Relaxed structures: CdSe2O5

Films of CdSe2O5 with (001) faces were cut to different thicknesses. Each has the bulk's composition, and bare surfaces. The in-plane lattice was held at the bulk's, and all atoms relaxed.

CdSe2O5 (C2/c), relaxed in PBEsol (Quantum ESPRESSO):
{"group": "C2/c", "cell": {"a": 8.092, "b": 11.337, "c": 5.934, "beta": 118.24}, "sites": [["Cd", "4e", 0, 0.409, 0.75], ["O", "4e", 0, 0.0846, 0.75], ["O", "8f", 0.1577, 0.4355, 0.1827], ["O", "8f", 0.2035, 0.2795, 0.7251], ["Se", "8f", 0.1486, 0.141, 0.6153]]}

The (001) surface of CdSe2O5 (C2/c), 5.2 Å film, relaxed in PBEsol (Quantum ESPRESSO):
16
Lattice="6.9646 0.0006 0 -2.2637 6.5865 0 0 0 17.0326" pbc="T T F"
Se 5.965 1.126 6.265
O 0.46 2.161 6.262
O 2.187 4.14 6.791
O 4.79 2.014 7.067
O -0.417 4.625 7.057
O 4.099 6.528 7.443
Se 0.797 3.563 7.512
Cd 4.376 4.196 7.452
Se 2.435 0.967 9.521
Cd 5.821 0.334 9.581
O 3.834 4.588 9.59
O 5.407 2.516 9.966
O 1.385 6.49 9.976
O 1.045 0.389 10.242
O 2.772 2.368 10.771
Se 4.232 3.404 10.767

The (001) surface of CdSe2O5 (C2/c), 7.8 Å film, relaxed in PBEsol (Quantum ESPRESSO):
24
Lattice="6.9646 0.0006 0 -2.2637 6.5865 0 0 0 19.6436" pbc="T T F"
Se 5.852 1.187 6.413
O 0.357 2.214 6.502
O 2.055 4.237 6.801
O 4.627 2.076 7.139
O -0.539 4.744 7.076
Cd 4.23 4.267 7.413
Se 0.686 3.725 7.613
O 3.928 6.566 7.574
Se 2.445 0.647 9.011
O 4.117 4.503 9.631
O 1.343 6.181 9.588
Cd 5.774 0.152 9.822
O 2.813 2.265 9.822
O 1.12 0.304 10.012
O 5.596 2.383 10.055
Se 4.223 3.139 10.633
Se 0.741 3.802 12.03
O 3.809 6.399 12.07
Cd 1.38 0.274 12.23
O 3.582 0.611 12.504
O -0.621 4.629 12.567
O 0.702 2.341 12.842
O 2.063 4.605 13.142
Se 2.557 6.328 13.231

The (001) surface of CdSe2O5 (C2/c), 10.4 Å film, relaxed in PBEsol (Quantum ESPRESSO):
32
Lattice="6.9646 0.0006 0 -2.2637 6.5865 0 0 0 22.2545" pbc="T T F"
Se 5.958 1.079 6.382
O 0.457 2.118 6.465
O 2.108 4.184 6.781
O 4.719 1.98 7.059
O -0.495 4.63 7.064
Cd 4.272 4.152 7.409
Se 0.749 3.626 7.582
O 4.021 6.487 7.582
Se 2.428 0.533 9.086
O 2.93 2.252 9.541
O 4.168 4.472 9.629
O 1.36 6.126 9.707
Cd 5.823 0.113 9.802
O 5.641 2.35 10.022
O 1.154 0.347 10.185
Se 4.231 3.069 10.576
Se 0.617 3.725 11.679
O 3.695 6.447 12.069
O -0.792 4.444 12.232
Cd 1.289 0.094 12.452
O 3.488 0.668 12.548
O 0.681 2.322 12.626
O 1.918 4.542 12.714
Se 2.42 6.261 13.169
O 0.827 0.307 14.672
Se 4.099 3.168 14.672
Cd 0.576 2.641 14.846
O 5.343 2.164 15.191
O 0.129 4.814 15.195
O 2.741 2.61 15.473
O 4.391 4.676 15.79
Se -1.109 5.715 15.872

The (001) surface of CdSe2O5 (C2/c), 13.1 Å film, relaxed in PBEsol (Quantum ESPRESSO):
40
Lattice="6.9646 0.0006 0 -2.2637 6.5865 0 0 0 24.8654" pbc="T T F"
Se 5.924 1.119 6.39
O 0.425 2.154 6.497
O 2.055 4.238 6.769
O 4.678 2.022 7.049
O -0.55 4.673 7.043
Cd 4.218 4.191 7.391
Se 0.7 3.688 7.584
O 3.971 6.524 7.592
Se 2.34 0.554 9.047
O 2.856 2.281 9.469
O 4.123 4.49 9.618
O 1.285 6.153 9.647
Cd 5.748 0.116 9.813
O 5.552 2.349 10.047
O 1.092 0.379 10.182
Se 4.128 3.075 10.55
Se 0.53 3.648 11.742
O 3.687 6.507 12.085
Cd 1.271 0.103 12.433
O -0.823 4.429 12.36
O 1.968 4.577 12.433
O 3.465 0.678 12.506
O 0.702 2.324 12.78
Se 2.379 6.239 13.123
Se 4.091 3.023 14.315
O 0.952 0.184 14.683
O 5.241 1.912 14.818
Cd 0.451 2.452 15.053
O 2.751 2.568 15.248
O 0.255 4.71 15.218
O 4.428 4.484 15.396
Se -1.071 5.532 15.818
O 0.778 2.05 17.274
Se 2.397 6.065 17.282
Cd 3.064 2.575 17.474
O 3.322 0.341 17.822
O 5.265 2.845 17.817
O 2.317 4.605 18.096
O 6.021 0.237 18.369
Se -0.44 1.96 18.475
